Relaxed structures: CuIn2Bi2

One point defect at a time was put into CuIn2Bi2: In-on-Bi antisite; In interstitial. The perfect cell has 30 atoms. Its lattice was held, and the atoms relaxed.

CuIn2Bi2 (C2/c), relaxed in r2SCAN:
{"group": "C2/c", "cell": {"a": 6.453, "b": 12.324, "c": 6.428, "beta": 90.49}, "sites": [["Bi", "8f", 0.1858, 0.3884, 0.439], ["Cu", "4e", 0, 0.2504, 0.75], ["In", "8f", 0.173, 0.1314, 0.0702]]}

A neutral In-on-Bi antisite in CuIn2Bi2 (C2/c), 30-atom cell, relaxed in r2SCAN (doubtful: the result may have an error that comes from the set-up or the analysis):
30
Lattice="-6.4259 0 -6.4003 -3.2534 -6.1622 6.442 -3.2534 6.1622 6.442" pbc="T T T"
In -7.578 -1.555 -2.042
In -5.176 1.539 -1.905
Bi -4.446 -1.727 -1.232
In -8.369 1.393 -1.232
Cu -6.447 -0.118 0.01
Bi -8.503 -1.764 1.231
Bi -2.058 -1.781 1.229
In -4.422 1.344 1.205
In -7.69 -4.726 1.36
Bi -7.771 1.634 1.91
Bi -1.27 1.624 1.943
In -5.387 -1.573 2.085
In -8.589 4.615 2.092
Cu -3.246 -0.122 3.222
Cu -6.463 6.055 3.214
Cu -9.693 -0.1 3.277
In -7.665 -1.687 4.422
In -4.344 4.61 4.361
Bi -5.057 1.611 4.566
Bi -11.544 1.622 4.695
In -5.332 -4.821 5.245
Bi -4.516 -1.837 5.177
In -8.4 1.371 5.212
Bi -10.904 -1.785 5.272
Cu -6.465 -0.146 6.429
Cu -3.274 6.042 6.447
Bi -8.509 -1.824 7.679
In -4.479 1.383 7.715
Bi -7.806 1.626 8.354
In -5.374 -1.551 8.512

A neutral In-on-Bi antisite in CuIn2Bi2 (C2/c), 30-atom cell, relaxed in PBEsol (doubtful: the result may have an error that comes from the set-up or the analysis):
30
Lattice="-6.4724 0 -6.4222 -3.1873 -6.0116 6.374 -3.1873 6.0116 6.374" pbc="T T T"
In -7.531 -1.505 -2.1
In -5.306 1.46 -2.048
Bi -4.383 -1.68 -1.197
In -8.524 1.341 -1.194
Cu -6.449 -0.1 -0.024
In -7.516 -4.662 1.141
Bi -8.513 -1.741 1.127
In -4.303 1.306 1.078
Bi -2.072 -1.72 1.181
Bi -1.112 1.543 2.037
Bi -7.585 1.556 1.981
In -8.559 4.522 2.019
In -5.365 -1.513 2.056
Cu -9.646 -0.089 3.148
Cu -6.411 5.929 3.148
Cu -3.205 -0.077 3.179
In -7.558 -1.646 4.319
Bi -11.691 1.556 4.33
Bi -5.252 1.553 4.321
In -4.291 4.501 4.306
In -5.369 -4.671 5.224
Bi -10.805 -1.726 5.162
Bi -4.357 -1.739 5.182
In -8.521 1.3 5.228
Cu -6.396 -0.107 6.331
Cu -3.2 5.932 6.366
Bi -8.464 -1.75 7.516
In -4.257 1.32 7.481
In -5.318 -1.522 8.421
Bi -7.514 1.554 8.375

A neutral In interstitial in CuIn2Bi2 (C2/c), 30-atom cell, relaxed in r2SCAN:
{"group": "C2", "cell": {"a": 14.434, "b": 12.324, "c": 9.069, "beta": 108.09}, "sites": [["Bi", "4c", 0.0019, 0.0161, 0.1908], ["Bi", "4c", 0.0038, 0.285, 0.3222], ["Bi", "4c", 0.1654, 0.51, 0.5064], ["Bi", "4c", 0.1676, 0.7859, 0.657], ["Bi", "4c", 0.185, 0.4992, 0.1566], ["Bi", "4c", 0.1874, 0.7997, 0.0265], ["Cu", "2a", 0, 0.8389, 0], ["Cu", "2b", 0, 0.649, 0.5], ["Cu", "4c", 0.1618, 0.1497, 0.8287], ["Cu", "4c", 0.1713, 0.1482, 0.3372], ["In", "2a", 0, 0.6275, 0], ["In", "4c", 0.0558, 0.7717, 0.2982], ["In", "4c", 0.0578, 0.52, 0.7562], ["In", "4c", 0.1091, 0.2634, 0.0557], ["In", "4c", 0.1148, 0.0291, 0.554], ["In", "4c", 0.2171, 0.2674, 0.6081], ["In", "4c", 0.2195, 0.0397, 0.1136]]}

A neutral In interstitial in CuIn2Bi2 (C2/c), 30-atom cell, relaxed in PBEsol:
{"group": "C2", "cell": {"a": 14.253, "b": 12.023, "c": 9.118, "beta": 108.21}, "sites": [["Bi", "4c", 0.0011, 0.018, 0.1863], ["Bi", "4c", 0.0049, 0.2854, 0.3272], ["Bi", "4c", 0.1651, 0.5111, 0.5011], ["Bi", "4c", 0.1675, 0.785, 0.6578], ["Bi", "4c", 0.1868, 0.7951, 0.017], ["Bi", "4c", 0.1873, 0.4997, 0.1618], ["Cu", "2a", 0, 0.8399, 0], ["Cu", "2b", 0, 0.6485, 0.5], ["Cu", "4c", 0.1614, 0.1496, 0.8289], ["Cu", "4c", 0.1709, 0.1502, 0.338], ["In", "2a", 0, 0.6249, 0], ["In", "4c", 0.057, 0.7704, 0.2971], ["In", "4c", 0.0609, 0.5221, 0.7582], ["In", "4c", 0.1074, 0.2635, 0.0551], ["In", "4c", 0.1122, 0.0305, 0.5504], ["In", "4c", 0.2193, 0.0385, 0.1156], ["In", "4c", 0.2196, 0.2673, 0.6135]]}
